Relaxed structures: Ag2Cd

Films of Ag2Cd with (001) faces were cut to different thicknesses. Each has the bulk's composition, and bare surfaces. Indices refer to the conventional cell of the ordered crystal (Immm). On the cubic axes of the simpler crystal in which Ag and Cd aren't told apart, (001) is of the type {110}. The in-plane lattice was held at the bulk's, and all atoms relaxed.

Ag2Cd (Immm), relaxed in PBE (Quantum ESPRESSO):
{"group": "Immm", "cell": {"a": 3.044, "b": 4.133, "c": 8.957}, "sites": [["Ag", "4i", 0, 0, 0.1678], ["Cd", "2c", 0, 0, 0.5]]}

The (001) surface of Ag2Cd (Immm), 4.5 Å film, relaxed in PBE (Quantum ESPRESSO):
3
Lattice="4.1322 0 0 0 3.0442 0 0 0 16.0187" pbc="T T F"
Ag 2.066 1.522 6.552
Cd 0 0 8.009
Ag 2.066 1.522 9.466

The (001) surface of Ag2Cd (Immm), 9.0 Å film, relaxed in PBE (Quantum ESPRESSO):
6
Lattice="4.1322 0 0 0 3.0442 0 0 0 20.5137" pbc="T T F"
Ag 2.066 1.522 6.615
Cd 0 0 7.922
Ag 2.066 1.522 9.583
Ag 0 0 10.931
Cd 2.066 1.522 12.592
Ag 0 0 13.898

The (001) surface of Ag2Cd (Immm), 13.5 Å film, relaxed in PBE (Quantum ESPRESSO):
9
Lattice="4.1322 0 0 0 3.0442 0 0 0 25.0086" pbc="T T F"
Ag 2.066 1.522 6.631
Cd 0 0 7.946
Ag 2.066 1.522 9.562
Ag 0 0 10.987
Cd 2.066 1.522 12.504
Ag 0 0 14.022
Ag 2.066 1.522 15.447
Cd 0 0 17.062
Ag 2.066 1.522 18.378

The (001) surface of Ag2Cd (Immm), 18.0 Å film, relaxed in PBE (Quantum ESPRESSO):
12
Lattice="4.1322 0 0 0 3.0442 0 0 0 29.5036" pbc="T T F"
Ag 2.066 1.522 6.636
Cd 0 0 7.954
Ag 2.066 1.522 9.567
Ag 0 0 10.984
Cd 2.066 1.522 12.516
Ag 0 0 14.002
Ag 2.066 1.522 15.502
Cd 0 0 16.987
Ag 2.066 1.522 18.52
Ag 0 0 19.936
Cd 2.066 1.522 21.55
Ag 0 0 22.867
